Relaxed structures: In

One point defect at a time was put into pure In: In vacancy; B interstitial. The perfect cell has 27 atoms. Its lattice was held, and the atoms relaxed.

A neutral In vacancy in In (R-3m), 27-atom cell, relaxed in PBE:
{"group": "R-3m", "cell": {"a": 10.324, "c": 24.135}, "sites": [["In", "6c", 0, 0, 0.1646], ["In", "18g", 0, 0.3342, 0.5], ["In", "18h", 0.1078, 0.2155, 0.6058], ["In", "18h", 0.1084, 0.5542, 0.6129], ["In", "18h", 0.1102, 0.2204, 0.2787]]}

A neutral B interstitial in In (R-3m), 27-atom cell, relaxed in PBE:
{"group": "R-3m", "cell": {"a": 10.324, "c": 24.135}, "sites": [["B", "3b", 0, 0, 0.5], ["In", "3a", 0, 0, 0], ["In", "6c", 0, 0, 0.3315], ["In", "18f", 0, 0.3306, 0], ["In", "18h", 0.104, 0.552, 0.1086], ["In", "18h", 0.109, 0.5545, 0.4448], ["In", "18h", 0.1103, 0.2206, 0.1119]]}
